Relaxed structures: Ta2V3W

In Ta2V3W, a fraction x of the Ta atoms was replaced by Ti. Every composition used one cell of 12 atoms with 4 of these sites, and the atoms and the lattice relaxed.

Ta2V3W (R-3m), relaxed in HSE12s:
{"group": "R-3m", "cell": {"a": 5.047, "c": 12.488}, "sites": [["Ta", "6c", 0, 0, 0.3757], ["V", "9d", 0, 0.5, 0.5], ["W", "3a", 0, 0, 0]]}

Ta3TiV6W2 (R3m), relaxed in PBEsol:
{"group": "R3m", "cell": {"a": 5.023, "c": 24.909}, "sites": [["Ta", "3a", 0, 0, 0.1879], ["Ta", "3a", 0, 0, 0.3121], ["Ta", "3a", 0, 0, 0.6876], ["Ti", "3a", 0, 0, 0.8124], ["V", "9b", 0.1667, 0.3334, 0.0835], ["V", "9b", 0.1668, 0.3337, 0.5831], ["W", "3a", 0, 0, 0], ["W", "3a", 0, 0, 0.4999]]}

Ta3TiV6W2 (R3m), relaxed in HSE06:
{"group": "R3m", "cell": {"a": 5.045, "c": 24.915}, "sites": [["Ta", "3a", 0, 0, 0.3123], ["Ta", "3a", 0, 0, 0.6879], ["Ta", "3a", 0, 0, 0.812], ["Ti", "3a", 0, 0, 0.1877], ["V", "9b", 0.0003, 0.5002, 0.2497], ["V", "9b", 0.0009, 0.5004, 0.7503], ["W", "3a", 0, 0, 0.5001], ["W", "3a", 0, 0, 0]]}

Ta3TiV6W2 (R3m), relaxed in HSE12s:
{"group": "R3m", "cell": {"a": 5.032, "c": 24.957}, "sites": [["Ta", "3a", 0, 0, 0.1881], ["Ta", "3a", 0, 0, 0.3121], ["Ta", "3a", 0, 0, 0.6878], ["Ti", "3a", 0, 0, 0.8123], ["V", "9b", 0.1669, 0.3337, 0.0835], ["V", "9b", 0.1671, 0.3342, 0.5831], ["W", "3a", 0, 0, 0.0001], ["W", "3a", 0, 0, 0.4998]]}

TaTiV3W (R3m), relaxed in r2SCAN:
{"group": "R3m", "cell": {"a": 5.064, "c": 12.438}, "sites": [["Ta", "3a", 0, 0, 0.3753], ["Ti", "3a", 0, 0, 0.6245], ["V", "9b", 0.0004, 0.5002, 0.5001], ["W", "3a", 0, 0, 0.9999]]}

TaTiV3W (R3m), relaxed in PBEsol:
{"group": "R3m", "cell": {"a": 5.02, "c": 12.408}, "sites": [["Ta", "3a", 0, 0, 0.6247], ["Ti", "3a", 0, 0, 0.3755], ["V", "9b", 0.1668, 0.3336, 0.8332], ["W", "3a", 0, 0, 0.0001]]}

TaTiV3W (R3m), relaxed in HSE06:
{"group": "R3m", "cell": {"a": 5.036, "c": 12.426}, "sites": [["Ta", "3a", 0, 0, 0.6242], ["Ti", "3a", 0, 0, 0.3754], ["V", "9b", 0.1672, 0.3345, 0.8334], ["W", "3a", 0, 0, 0.0002]]}

TaTiV3W (R3m), relaxed in HSE12s:
{"group": "R3m", "cell": {"a": 5.013, "c": 12.494}, "sites": [["Ta", "3a", 0, 0, 0.6239], ["Ti", "3a", 0, 0, 0.3754], ["V", "9b", 0.1673, 0.3346, 0.8335], ["W", "3a", 0, 0, 0.0002]]}

TaTi3V6W2 (R3m), relaxed in PBEsol:
{"group": "R3m", "cell": {"a": 5.02, "c": 24.752}, "sites": [["Ta", "3a", 0, 0, 0.8122], ["Ti", "3a", 0, 0, 0.1874], ["Ti", "3a", 0, 0, 0.3128], ["Ti", "3a", 0, 0, 0.6879], ["V", "9b", 0.0001, 0.5, 0.7497], ["V", "9b", 0.1667, 0.3334, 0.5835], ["W", "3a", 0, 0, 0.5001], ["W", "3a", 0, 0, 0.9999]]}

TaTi3V6W2 (R3m), relaxed in HSE06:
{"group": "R3m", "cell": {"a": 5.068, "c": 24.494}, "sites": [["Ta", "3a", 0, 0, 0.8117], ["Ti", "3a", 0, 0, 0.1878], ["Ti", "3a", 0, 0, 0.3133], ["Ti", "3a", 0, 0, 0.6876], ["V", "9b", 0.0011, 0.5006, 0.2507], ["V", "9b", 0.1671, 0.3342, 0.0825], ["W", "3a", 0, 0, 0.5002], ["W", "3a", 0, 0, 0.9998]]}

TaTi3V6W2 (R3m), relaxed in HSE12s:
{"group": "R3m", "cell": {"a": 4.989, "c": 25.217}, "sites": [["Ta", "3a", 0, 0, 0.8118], ["Ti", "3a", 0, 0, 0.1871], ["Ti", "3a", 0, 0, 0.3126], ["Ti", "3a", 0, 0, 0.6885], ["V", "9b", 0.0012, 0.5006, 0.7502], ["V", "9b", 0.1669, 0.3339, 0.5831], ["W", "3a", 0, 0, 0.5003], ["W", "3a", 0, 0, 0.9997]]}

Ti2V3W (R-3m), relaxed in r2SCAN:
{"group": "R-3m", "cell": {"a": 5.11, "c": 12.205}, "sites": [["Ti", "6c", 0, 0, 0.3748], ["V", "9d", 0, 0.5, 0.5], ["W", "3a", 0, 0, 0]]}

Ti2V3W (R-3m), relaxed in PBEsol:
{"group": "R-3m", "cell": {"a": 5.035, "c": 12.285}, "sites": [["Ti", "6c", 0, 0, 0.375], ["V", "9d", 0, 0.5, 0.5], ["W", "3a", 0, 0, 0]]}

Ti2V3W (R-3m), relaxed in HSE06:
{"group": "R-3m", "cell": {"a": 5.118, "c": 12.001}, "sites": [["Ti", "6c", 0, 0, 0.3744], ["V", "9d", 0, 0.5, 0.5], ["W", "3a", 0, 0, 0]]}

Ti2V3W (R-3m), relaxed in HSE12s (doubtful: it relaxed to a cell whose proportions differ from the given one's by over 8%):
{"group": "R-3m", "cell": {"a": 4.948, "c": 12.803}, "sites": [["Ti", "6c", 0, 0, 0.3743], ["V", "9d", 0, 0.5, 0.5], ["W", "3a", 0, 0, 0]]}
